Relaxed structures: InGaSb2

One point defect at a time was put into InGaSb2: Ga vacancy (site 1 of 2); Ga vacancy (site 2 of 2). The perfect cell has 36 atoms. Its lattice was held, and the atoms relaxed.

InGaSb2 (C222), relaxed in r2SCAN:
{"group": "C222", "cell": {"a": 3.133, "b": 24.183, "c": 8.107}, "sites": [["Ga", "2c", 0, 0.5, 0.5], ["Ga", "4g", 0, 0.3364, 0], ["In", "2a", 0, 0, 0], ["In", "4h", 0, 0.17, 0.5], ["Sb", "4k", 0.25, 0.25, 0.2281], ["Sb", "8l", 0.2277, 0.4164, 0.7482]]}

InGaSb2 (C222), relaxed in PBEsol:
{"group": "C222", "cell": {"a": 3.09, "b": 23.99, "c": 8.047}, "sites": [["Ga", "2c", 0, 0.5, 0.5], ["Ga", "4g", 0, 0.3376, 0], ["In", "2a", 0, 0, 0], ["In", "4h", 0, 0.1712, 0.5], ["Sb", "4k", 0.25, 0.25, 0.2245], ["Sb", "8l", 0.2307, 0.4165, 0.7462]]}

InGaSb2 (C222), relaxed in r2SCAN+rVV10:
{"group": "C222", "cell": {"a": 3.12, "b": 24.021, "c": 8.055}, "sites": [["Ga", "2c", 0, 0.5, 0.5], ["Ga", "4g", 0, 0.3365, 0], ["In", "2a", 0, 0, 0], ["In", "4h", 0, 0.1702, 0.5], ["Sb", "4k", 0.25, 0.25, 0.2278], ["Sb", "8l", 0.2275, 0.4164, 0.7479]]}

A neutral Ga vacancy (site 1 of 2) in InGaSb2 (C222), 36-atom cell, relaxed in r2SCAN:
35
Lattice="0 0 8.1073 -9.3989 0 0 -4.6995 -12.0915 0" pbc="T T T"
In -4.695 -12.078 0.018
Ga -12.329 -8.133 0.028
Ga -4.852 -3.923 0.017
Ga -1.566 -3.945 0
In -6.266 -0.036 0
Sb -3.966 -6.082 1.72
Sb -8.64 -9.967 1.915
Sb -10.182 -6.002 1.887
Sb -7.063 -6.035 1.892
Sb -8.54 -2.058 1.987
Sb -11.797 -10.135 2.114
Sb -5.412 -1.997 2.138
Sb -2.264 -1.982 2.07
Sb -5.546 -10.171 2.155
Ga -9.144 -12.054 4.043
In -4.695 -7.961 4.016
In -3.155 -4.132 3.993
Ga -12.787 -12.054 4.064
Ga -6.266 -12.059 4.054
In -10.965 -7.971 4.054
In -7.837 -7.961 4.092
In -6.266 -4.211 4.054
In -9.377 -4.132 4.114
Sb -6.986 -10.171 5.952
Sb -10.134 -10.135 5.993
Sb -7.119 -1.997 5.969
Sb -0.869 -1.982 6.038
Sb -3.992 -2.058 6.121
Sb -3.892 -9.967 6.192
Sb -5.469 -6.035 6.215
Sb -2.349 -6.002 6.221
Sb -8.566 -6.082 6.387
In -7.837 -12.078 8.089
Ga -9.601 -8.133 8.08
Ga -7.68 -3.923 8.091

A neutral Ga vacancy (site 1 of 2) in InGaSb2 (C222), 36-atom cell, relaxed in PBEsol:
35
Lattice="0 0 8.0471 -9.271 0 0 -4.6355 -11.9948 0" pbc="T T T"
In -4.633 -11.983 0.016
Ga -12.194 -8.1 0.03
Ga -4.733 -3.867 0.004
Ga -1.545 -3.854 0
In -6.181 -0.061 0
Sb -6.943 -6.058 1.747
Sb -3.877 -6.021 1.709
Sb -10.031 -5.952 1.83
Sb -8.524 -9.903 1.937
Sb -8.43 -2.027 2.013
Sb -11.631 -10.054 2.1
Sb -5.464 -10.032 2.101
Sb -5.353 -2.014 2.133
Sb -2.244 -1.953 2.086
Ga -9.075 -11.959 3.994
Ga -6.181 -11.903 4.024
In -10.816 -7.877 4.024
In -7.728 -7.862 4.047
In -4.634 -7.862 4.001
In -6.181 -4.292 4.024
In -3.111 -4.112 3.98
Ga -12.557 -11.959 4.053
In -9.25 -4.112 4.067
Sb -10.002 -10.054 5.947
Sb -6.897 -10.032 5.946
Sb -7.008 -2.014 5.914
Sb -3.931 -2.027 6.034
Sb -0.846 -1.953 5.961
Sb -3.837 -9.903 6.11
Sb -2.331 -5.952 6.218
Sb -5.418 -6.058 6.3
Sb -8.484 -6.021 6.338
In -7.728 -11.983 8.031
Ga -9.438 -8.1 8.017
Ga -7.628 -3.867 8.043

A neutral Ga vacancy (site 1 of 2) in InGaSb2 (C222), 36-atom cell, relaxed in r2SCAN+rVV10:
35
Lattice="0 0 8.055 -9.3587 0 0 -4.6793 -12.0104 0" pbc="T T T"
In -14.033 -12.001 0.016
Ga -12.28 -8.087 0.033
Ga -4.829 -3.895 0.017
Ga -1.56 -3.903 0
In -6.239 -0.039 0
Sb -3.944 -6.039 1.713
Sb -8.612 -9.904 1.911
Sb -10.136 -5.957 1.866
Sb -7.028 -6.026 1.85
Sb -8.503 -2.045 1.984
Sb -11.754 -10.074 2.107
Sb -5.533 -10.064 2.101
Sb -5.39 -1.984 2.132
Sb -2.254 -1.971 2.062
Ga -12.749 -11.978 4.042
Ga -9.088 -11.978 4.013
Ga -6.239 -11.935 4.028
In -10.918 -7.913 4.028
In -4.673 -7.906 3.991
In -6.239 -4.213 4.028
In -3.145 -4.108 3.97
In -7.805 -7.906 4.064
In -9.333 -4.108 4.085
Sb -10.083 -10.074 5.948
Sb -7.088 -1.984 5.923
Sb -6.945 -10.064 5.954
Sb -0.866 -1.971 5.993
Sb -3.867 -9.904 6.144
Sb -3.975 -2.045 6.071
Sb -5.45 -6.026 6.205
Sb -2.342 -5.957 6.189
Sb -8.534 -6.039 6.342
In -7.804 -12.001 8.039
Ga -9.557 -8.087 8.022
Ga -7.649 -3.895 8.038

A neutral Ga vacancy (site 2 of 2) in InGaSb2 (C222), 36-atom cell, relaxed in r2SCAN:
{"group": "C222", "cell": {"a": 9.399, "b": 24.183, "c": 8.107}, "sites": [["Ga", "4f", 0.1424, 0, 0.5], ["Ga", "4g", 0, 0.3384, 0], ["Ga", "8l", 0.1872, 0.1624, 0.0036], ["In", "2a", 0, 0, 0], ["In", "4e", 0.1651, 0.5, 0], ["In", "4h", 0, 0.1703, 0.5], ["In", "8l", 0.1661, 0.3292, 0.4965], ["Sb", "4k", 0.25, 0.25, 0.7663], ["Sb", "8l", 0.0765, 0.4125, 0.7573], ["Sb", "8l", 0.0826, 0.25, 0.2202], ["Sb", "8l", 0.0905, 0.0859, 0.757], ["Sb", "8l", 0.2459, 0.0798, 0.267]]}

A neutral Ga vacancy (site 2 of 2) in InGaSb2 (C222), 36-atom cell, relaxed in PBEsol:
{"group": "C222", "cell": {"a": 9.271, "b": 23.99, "c": 8.047}, "sites": [["Ga", "4f", 0.1454, 0.5, 0.5], ["Ga", "4g", 0, 0.1579, 0], ["Ga", "8l", 0.1831, 0.3387, 0.9955], ["In", "2b", 0, 0.5, 0], ["In", "4e", 0.1654, 0, 0], ["In", "4h", 0, 0.3274, 0.5], ["In", "8l", 0.1663, 0.172, 0.5033], ["Sb", "4k", 0.25, 0.25, 0.2281], ["Sb", "8l", 0.0762, 0.0851, 0.2517], ["Sb", "8l", 0.082, 0.2494, 0.7849], ["Sb", "8l", 0.0903, 0.4142, 0.2469], ["Sb", "8l", 0.2453, 0.4197, 0.7336]]}

A neutral Ga vacancy (site 2 of 2) in InGaSb2 (C222), 36-atom cell, relaxed in r2SCAN+rVV10:
{"group": "C222", "cell": {"a": 9.359, "b": 24.021, "c": 8.055}, "sites": [["Ga", "4f", 0.1427, 0, 0.5], ["Ga", "4g", 0, 0.3399, 0], ["Ga", "8l", 0.1892, 0.1623, 0.0039], ["In", "2a", 0, 0, 0], ["In", "4e", 0.1653, 0.5, 0], ["In", "4h", 0, 0.1707, 0.5], ["In", "8l", 0.166, 0.3289, 0.4961], ["Sb", "4k", 0.25, 0.25, 0.767], ["Sb", "8l", 0.0757, 0.414, 0.7527], ["Sb", "8l", 0.0823, 0.2498, 0.2194], ["Sb", "8l", 0.0911, 0.0861, 0.7567], ["Sb", "8l", 0.2454, 0.0797, 0.267]]}
